VWMo2Si8 (Pmmm)

This crystal was modelled from TaWMo2Si8 (Pmmm; itself made from WMoSi4 by substitution) by replacing Ta by V.

How was it computed?
r2SCAN: meta-GGA DFT, gave the structure
HSE06: hybrid DFT, relaxed for itself
PBEsol: plane-wave DFT, relaxed for itself

Computing times, on virtual CPUs of a shared AMD EPYC server
Method | k-points | One run
r2SCAN | 11×5×4 | 63 s on 1 CPU
PBEsol | 11×5×4 | 28 s on 1 CPU
r2SCAN+SOC | 11×5×4 | 62 s on 2 CPUs
HSE06 | 10×5×4 | 58 s on 4 CPUs
HSEsol | 10×5×4 | 56 s on 4 CPUs
PBEsol+DMFT (w2dynamics) | 12×6×4 | not given
One run is the wall time to compute the 12-atom cell from scratch, at fixed geometry with those k-points, plus any analysis of its bands, orbitals and charges, which differs between methods. DMFT's k-points and times are for primitive cells, which can have fewer atoms, and one run covers its bands and all the iterations of its loop.

The resistivity is only the part that phonons cause in a perfect, ordered crystal, by the Boltzmann equation with harmonic phonons and no thermal expansion. In tests, half of 74 compounds measured 1.1 to 2 times r2SCAN's value, or 1.2 to 2.1 times PBEsol's, in part from their defects. A quarter measured more, carbides often several times as much, and a few about a third less than was computed. Spin-orbit coupling is left out, and can matter with W: in tests with Ta, W, Re, Ir and Pt, leaving it out put the resistivity 4 to 36% low. The mean over directions is the inverse of the mean conductivity, and is near a polycrystal's value. HSE06 tends to make a metal's bands too wide and its moments too large, so a GGA is often nearer to measurement.

Where are the atoms?
The crystal is orthorhombic, Pmmm (No. 47), with a = 3.185 Å, b = 6.356 Å, c = 7.809 Å. Its sites are Si 2t (1/2, 1/2, 0.167), 4u (0, 0.244, 0.337), 2s (1/2, 0, 0.168); Mo 2m (0, 0.250, 0); V 1d (1/2, 0, 1/2); W 1h (1/2, 1/2, 1/2).

What is known of its stability?
At 0 K, r2SCAN finds no imaginary vibration in a supercell of 192 atoms.

What does the calculation predict?
Method | Formation energy (eV/atom) | Volume per atom (Å³) | Resistivity from phonons at 300 K (mean over directions), in μΩ cm | Bulk modulus (GPa)
r2SCAN | −0.414 | 13.18 | 29.1 | n/a
HSE06 | −0.484 | 13.07 | n/a | n/a
PBEsol | −0.550 | 13.11 | 26.6 | 213

It has no band gap in r2SCAN, and the states at the Fermi level are mainly V d and Mo d. It has none in HSE06 or HSEsol either. Dynamical mean-field theory (PBEsol+DMFT in w2dynamics; U = 3.2 eV and J = 0.53 eV on Mo d; U = 4.9 eV and J = 0.64 eV on V d) describes the paramagnet at 600 K. Such results depend on U and J. The paramagnet is a Fermi liquid. It has a mass enhancement of 1.1 and no large unscreened d moment.